Relaxed structures: LiNiOS

In LiNiOS at 8 GPa, every Ni atom was replaced by Mn or Co. Each began in the structure of LiNiOS, and the atoms and the lattice relaxed at 8 GPa within its symmetry.

LiMnOS (R3m), at 8 GPa, spin-polarized, relaxed in PBEsol (VASP):
{"group": "R3m", "cell": {"a": 2.951, "c": 16.271}, "sites": [["Li", "3a", 0, 0, 0.9749], ["Mn", "3a", 0, 0, 0.5135], ["O", "3a", 0, 0, 0.2499], ["S", "3a", 0, 0, 0.7617]]}

LiCoOS (R3m), at 8 GPa, relaxed in PBEsol (VASP):
{"group": "R3m", "cell": {"a": 3.014, "c": 15.479}, "sites": [["Co", "3a", 0, 0, 0.5109], ["Li", "3a", 0, 0, 0.9707], ["O", "3a", 0, 0, 0.2495], ["S", "3a", 0, 0, 0.7689]]}
